Relaxed structures: Co2NiSi6

One point defect at a time was put into Co2NiSi6: Si vacancy (next to 3 Co, 1 Ni and 6 Si); Si vacancy (next to 4 Co); Co-on-Ni antisite. The perfect cell has 36 atoms. Its lattice was held, and the atoms relaxed.

A neutral Si vacancy (next to 3 Co, 1 Ni and 6 Si) in Co2NiSi6 (P-3m1), 36-atom cell, relaxed in PBEsol (VASP):
{"group": "P3m1", "cell": {"a": 7.548, "c": 9.192}, "sites": [["Co", "1b", "1/3", "2/3", 0.3313], ["Co", "1c", "2/3", "1/3", 0.6639], ["Co", "3d", 0.1662, 0.3323, 0.6704], ["Co", "3d", 0.332, 0.166, 0.3311], ["Ni", "1a", 0, 0, 0.0101], ["Ni", "3d", 0.5002, 0.0003, 0.9977], ["Si", "1a", 0, 0, 0.7479], ["Si", "1b", "1/3", "2/3", 0.0849], ["Si", "1b", "1/3", "2/3", 0.5808], ["Si", "1c", "2/3", "1/3", 0.4138], ["Si", "1c", "2/3", "1/3", 0.9129], ["Si", "3d", 0.0012, 0.5006, 0.2542], ["Si", "3d", 0.1653, 0.3307, 0.9166], ["Si", "3d", 0.1662, 0.3323, 0.4187], ["Si", "3d", 0.3314, 0.1657, 0.5813], ["Si", "3d", 0.3351, 0.1676, 0.0861], ["Si", "3d", 0.5004, 0.0008, 0.743]]}

A neutral Si vacancy (next to 4 Co) in Co2NiSi6 (P-3m1), 36-atom cell, relaxed in PBEsol (VASP) (doubtful: the result may have an error that comes from the set-up or the analysis):
{"group": "P3m1", "cell": {"a": 7.548, "c": 9.192}, "sites": [["Co", "1a", 0, 0, 0.3459], ["Co", "1b", "1/3", "2/3", 0.6675], ["Co", "3d", 0.3314, 0.1657, 0.6652], ["Co", "3d", 0.5002, 0.0004, 0.3298], ["Ni", "1c", "2/3", "1/3", 0.9941], ["Ni", "3d", 0.1657, 0.3314, 0.0033], ["Si", "1a", 0, 0, 0.0973], ["Si", "1b", "1/3", "2/3", 0.4159], ["Si", "1b", "1/3", "2/3", 0.9132], ["Si", "1c", "2/3", "1/3", 0.2544], ["Si", "1c", "2/3", "1/3", 0.7385], ["Si", "3d", 0.0014, 0.5007, 0.5805], ["Si", "3d", 0.1655, 0.3309, 0.2591], ["Si", "3d", 0.1666, 0.3332, 0.7452], ["Si", "3d", 0.3303, 0.1652, 0.9118], ["Si", "3d", 0.3366, 0.1683, 0.4172], ["Si", "3d", 0.5005, 0.0011, 0.0847]]}

A neutral Co-on-Ni antisite in Co2NiSi6 (P-3m1), 36-atom cell, relaxed in PBEsol (VASP):
{"group": "P-3m1", "cell": {"a": 7.548, "c": 9.192}, "sites": [["Co", "1a", 0, 0, 0], ["Co", "2d", "1/3", "2/3", 0.3314], ["Co", "6i", 0.167, 0.334, 0.6672], ["Ni", "3e", 0, 0.5, 0], ["Si", "2c", 0, 0, 0.2531], ["Si", "2d", "1/3", "2/3", 0.0847], ["Si", "2d", "1/3", "2/3", 0.5819], ["Si", "6i", 0.0005, 0.5003, 0.7447], ["Si", "6i", 0.1648, 0.3295, 0.9147], ["Si", "6i", 0.1665, 0.3329, 0.4168]]}
